Relaxed structures: ZrNbSi2

Hydrostatic pressure was applied to ZrNbSi2. The atoms and the lattice relaxed at each pressure.

ZrNbSi2 (Pmmm), at 2.5 GPa, relaxed in PBEsol (VASP):
{"group": "Pmmm", "cell": {"a": 3.689, "b": 3.798, "c": 4.615}, "sites": [["Nb", "1c", 0, 0, 0.5], ["Si", "1e", 0, 0.5, 0], ["Si", "1h", 0.5, 0.5, 0.5], ["Zr", "1b", 0.5, 0, 0]]}

ZrNbSi2 (Pmmm), at 5 GPa, relaxed in PBEsol (VASP):
{"group": "Pmmm", "cell": {"a": 3.672, "b": 3.791, "c": 4.57}, "sites": [["Nb", "1c", 0, 0, 0.5], ["Si", "1e", 0, 0.5, 0], ["Si", "1h", 0.5, 0.5, 0.5], ["Zr", "1b", 0.5, 0, 0]]}

ZrNbSi2 (Pmmm), at 7.5 GPa, relaxed in PBEsol (VASP):
{"group": "Pmmm", "cell": {"a": 3.655, "b": 3.784, "c": 4.531}, "sites": [["Nb", "1c", 0, 0, 0.5], ["Si", "1e", 0, 0.5, 0], ["Si", "1h", 0.5, 0.5, 0.5], ["Zr", "1b", 0.5, 0, 0]]}

ZrNbSi2 (Pmmm), at 10 GPa, relaxed in PBEsol (VASP):
{"group": "Pmmm", "cell": {"a": 3.639, "b": 3.777, "c": 4.495}, "sites": [["Nb", "1c", 0, 0, 0.5], ["Si", "1e", 0, 0.5, 0], ["Si", "1h", 0.5, 0.5, 0.5], ["Zr", "1b", 0.5, 0, 0]]}
